Ti6VFe2Pt3N3 (C2/m)

Ti6VFe2Pt3N3 was built from Ti2VPtN (P4/mmm) by replacing 66.7% of the V by Fe in an ordered pattern.

How was it computed?
Structure relaxed by r2SCAN in the program VASP. Relaxed separately: PBEsol (VASP) and the machine-learned potential MACE-MPA-0.

Computing times, on virtual CPUs of a shared Intel Xeon server
Method | k-points | One run
r2SCAN (VASP) | 7×7×5 | not given
PBEsol (VASP) | 7×7×5 | not given
HSE06 (VASP) | 4×4×3 | not given
MACE-MPA-0 | n/a | under 1 s on 1 CPU
PBEsol+DMFT (w2dynamics) | 8×8×6 | 18 min on 16 CPUs
One run is the wall time to compute the 15-atom cell from scratch, at fixed geometry with those k-points, plus any analysis of its bands, orbitals and charges, which differs between methods. DMFT's k-points and times are for primitive cells, which can have fewer atoms, and one run covers its bands and all the iterations of its loop.

r2SCAN tends to overstate a metal's moments. The density of states is a broadened average over interpolated bands, and can be 20% or more from the value at the Fermi level itself. The spins were started parallel, and another order may lie lower. A review of the runs doubts the density of states, as the average over energy may be far from the value at the Fermi level itself, and can even change the other way.

Where are the atoms?
data_Ti6VFe2Pt3N3
_symmetry_space_group_name_H-M 'C2/m'
_symmetry_Int_Tables_number 12
_cell_length_a 9.636
_cell_length_b 5.82
_cell_length_c 6.948
_cell_angle_alpha 90
_cell_angle_beta 94.01
_cell_angle_gamma 90
loop_
_atom_site_label
_atom_site_fract_x
_atom_site_fract_y
_atom_site_fract_z
N1 0.3284 0 0.3287
N2 0 0 0
Ti1 0.4069 0.2507 0.158
Ti2 0.25 0.25 0.5
Fe1 0.1606 0 0.1709
V1 0 0.5 0.5
Pt1 0.6617 0 0.1714
Pt2 0 0 0.5

What does the calculation predict?
Formation energy (eV/atom): r2SCAN gives −1.101, PBEsol gives −1.094, MACE-MPA-0 gives −1.038
Spin moment per atom (μB): r2SCAN gives 0.41, PBEsol gives 0.07
Volume per atom (Å³): r2SCAN gives 12.96, PBEsol gives 12.37, MACE-MPA-0 gives 12.77
Bulk modulus (GPa): MACE-MPA-0 gives 202
Density of states within 0.4 eV of E_F (states/eV per atom): r2SCAN gives 0.62, PBEsol gives 0.83

It has no band gap in r2SCAN, and the states at the Fermi level are mainly Ti d and Fe d. Dynamical mean-field theory (PBEsol+DMFT in w2dynamics; U = 7.2 eV and J = 0.82 eV on Fe d; U = 4.6 eV and J = 0.57 eV on Ti d; U = 5.8 eV and J = 0.64 eV on V d; a static U of 6 eV on N p) describes the paramagnet at 600 K. Such results depend on U and J, and some true Mott insulators stay metals. The paramagnet is a metal whose quasiparticles are damped, so its mass enhancement is rough. It has a mass enhancement of 1.8 and unscreened d moments of up to 1.2 μB.

What is known of its stability?
At 0 K, MACE-MPA-0 finds no imaginary vibration at the zone centre.